Relaxed structures: Mn2AgAl

In Mn2AgAl, the spins of the Mn atoms were started parallel, alternating in sign from one plane of Mn to the next, or absent. The atoms, the lattice and the sizes of the moments relaxed in each state.

Mn2AgAl (P4/mmm), spins ferromagnetic, relaxed in LDA (Quantum ESPRESSO):
{"group": "P4/mmm", "cell": {"a": 2.694, "c": 7.3}, "sites": [["Ag", "1c", 0.5, 0.5, 0], ["Al", "1d", 0.5, 0.5, 0.5], ["Mn", "2g", 0, 0, 0.2678]]}

Mn2AgAl (P4/mmm), spins alternating (001) planes, relaxed in LDA (Quantum ESPRESSO) (doubtful):
{"group": "P4/mmm", "cell": {"a": 2.72, "c": 7.148}, "sites": [["Ag", "1c", 0.5, 0.5, 0], ["Al", "1d", 0.5, 0.5, 0.5], ["Mn", "2g", 0, 0, 0.2691]]}

Mn2AgAl (started in P4/mmm), spins alternating (100) planes, relaxed in LDA (Quantum ESPRESSO):
{"group": "Pmmm", "cell": {"a": 2.62, "b": 2.663, "c": 7.572}, "sites": [["Ag", "1f", 0.5, 0.5, 0], ["Al", "1h", 0.5, 0.5, 0.5], ["Mn", "2q", 0, 0, 0.266]]}

Mn2AgAl (P4/mmm), spins alternating (110) planes, relaxed in LDA (Quantum ESPRESSO):
{"group": "P4/mmm", "cell": {"a": 2.64, "c": 7.646}, "sites": [["Ag", "1c", 0.5, 0.5, 0], ["Al", "1d", 0.5, 0.5, 0.5], ["Mn", "2g", 0, 0, 0.2636]]}

Mn2AgAl (P4/mmm), no spin, relaxed in LDA (Quantum ESPRESSO):
{"group": "P4/mmm", "cell": {"a": 2.537, "c": 7.753}, "sites": [["Ag", "1c", 0.5, 0.5, 0], ["Al", "1d", 0.5, 0.5, 0.5], ["Mn", "2g", 0, 0, 0.2652]]}
